Relaxed structures: Hf5ZrN6

The amount of B in Hf5ZrN6 was varied, by putting it in place of one N atom (site 1 of 3) in cells of 36 and 12 atoms. In each cell the atoms and the lattice relaxed.

Hf5ZrN6 (P-6m2), relaxed in r2SCAN (VASP):
{"group": "P-6m2", "cell": {"a": 3.142, "c": 16.284}, "sites": [["Hf", "1c", "1/3", "2/3", 0], ["Hf", "2g", 0, 0, 0.1662], ["Hf", "2h", "1/3", "2/3", 0.3323], ["N", "2i", "2/3", "1/3", 0.083], ["N", "2i", "2/3", "1/3", 0.2489], ["N", "2i", "2/3", "1/3", 0.4142], ["Zr", "1b", 0, 0, 0.5]]}

Hf5ZrN6 (P-6m2), relaxed in PBEsol (VASP):
{"group": "P-6m2", "cell": {"a": 3.127, "c": 16.179}, "sites": [["Hf", "1c", "1/3", "2/3", 0], ["Hf", "2g", 0, 0, 0.1662], ["Hf", "2h", "1/3", "2/3", 0.3325], ["N", "2i", "2/3", "1/3", 0.0831], ["N", "2i", "2/3", "1/3", 0.2491], ["N", "2i", "2/3", "1/3", 0.4146], ["Zr", "1b", 0, 0, 0.5]]}

Hf5ZrN6 (P-6m2), relaxed in LDA (Quantum ESPRESSO):
{"group": "P-6m2", "cell": {"a": 3.107, "c": 16.087}, "sites": [["Hf", "1c", "1/3", "2/3", 0], ["Hf", "2g", 0, 0, 0.1663], ["Hf", "2h", "1/3", "2/3", 0.3325], ["N", "2i", "2/3", "1/3", 0.0831], ["N", "2i", "2/3", "1/3", 0.2491], ["N", "2i", "2/3", "1/3", 0.4148], ["Zr", "1b", 0, 0, 0.5]]}

B substituting for N (site 1 of 3) in Hf5ZrN6 (P-6m2), 5.56% B, relaxed in r2SCAN (VASP):
{"group": "P31m", "cell": {"a": 5.466, "c": 16.324}, "sites": [["B", "1a", 0, 0, 0.7508], ["Hf", "3c", 0, 0.3333, 0.1658], ["Hf", "3c", 0, 0.3392, 0.8329], ["Hf", "3c", 0, 0.6608, 0.6684], ["Hf", "3c", 0, 0.6666, 0.3328], ["Hf", "3c", 0, 0.6675, 0.0007], ["N", "1a", 0, 0, 0.0844], ["N", "1a", 0, 0, 0.249], ["N", "1a", 0, 0, 0.4129], ["N", "1a", 0, 0, 0.583], ["N", "1a", 0, 0, 0.9196], ["N", "2b", "1/3", "2/3", 0.0837], ["N", "2b", "1/3", "2/3", 0.249], ["N", "2b", "1/3", "2/3", 0.4137], ["N", "2b", "1/3", "2/3", 0.5839], ["N", "2b", "1/3", "2/3", 0.751], ["N", "2b", "1/3", "2/3", 0.9189], ["Zr", "3c", 0, 0.3324, 0.4994]]}

B substituting for N (site 1 of 3) in Hf5ZrN6 (P-6m2), 5.56% B, relaxed in PBEsol (VASP):
{"group": "P31m", "cell": {"a": 5.439, "c": 16.212}, "sites": [["B", "1a", 0, 0, 0.7507], ["Hf", "3c", 0, 0.3334, 0.1661], ["Hf", "3c", 0, 0.3398, 0.8333], ["Hf", "3c", 0, 0.6602, 0.6679], ["Hf", "3c", 0, 0.6666, 0.3327], ["Hf", "3c", 0, 0.6676, 0.0005], ["N", "1a", 0, 0, 0.0844], ["N", "1a", 0, 0, 0.2491], ["N", "1a", 0, 0, 0.4134], ["N", "1a", 0, 0, 0.5833], ["N", "1a", 0, 0, 0.9189], ["N", "2b", "1/3", "2/3", 0.0837], ["N", "2b", "1/3", "2/3", 0.2491], ["N", "2b", "1/3", "2/3", 0.4141], ["N", "2b", "1/3", "2/3", 0.5834], ["N", "2b", "1/3", "2/3", 0.7509], ["N", "2b", "1/3", "2/3", 0.9189], ["Zr", "3c", 0, 0.3323, 0.4996]]}

B substituting for N (site 1 of 3) in Hf5ZrN6 (P-6m2), 16.7% B, relaxed in r2SCAN (VASP):
12
Lattice="3.1762 0 0 -1.5881 2.7507 0 0 0 16.4811" pbc="T T T"
Hf 0 1.834 0.048
N 1.588 0.917 1.426
Hf 0 0 2.744
N 1.588 0.917 4.106
Hf 0 1.834 5.476
N 1.588 0.917 6.776
Zr 0 0 8.197
N 1.588 0.917 9.531
Hf 0 1.834 10.96
B 1.588 0.917 12.373
Hf 0 0 13.775
N 1.588 0.917 15.235

B substituting for N (site 1 of 3) in Hf5ZrN6 (P-6m2), 16.7% B, relaxed in PBEsol (VASP):
12
Lattice="3.1566 0 0 -1.5783 2.7337 0 0 0 16.391" pbc="T T T"
Hf 0 1.822 0.05
N 1.578 0.911 1.418
Hf 0 0 2.735
N 1.578 0.911 4.084
Hf 0 1.822 5.442
N 1.578 0.911 6.744
Zr 0 0 8.149
N 1.578 0.911 9.476
Hf 0 1.822 10.87
B 1.578 0.911 12.304
Hf 0 0 13.731
N 1.578 0.911 15.147

B substituting for N (site 1 of 3) in Hf5ZrN6 (P-6m2), 16.7% B, relaxed in LDA (Quantum ESPRESSO):
12
Lattice="3.1367 0 0 -1.5684 2.7165 0 0 0 16.2931" pbc="T T T"
Hf 0 1.811 0.047
N 1.568 0.906 1.409
Hf 0 0 2.723
N 1.568 0.906 4.061
Hf 0 1.811 5.406
N 1.568 0.906 6.707
Zr 0 0 8.102
N 1.568 0.906 9.419
Hf 0 1.811 10.801
B 1.568 0.906 12.23
Hf 0 0 13.652
N 1.568 0.906 15.054
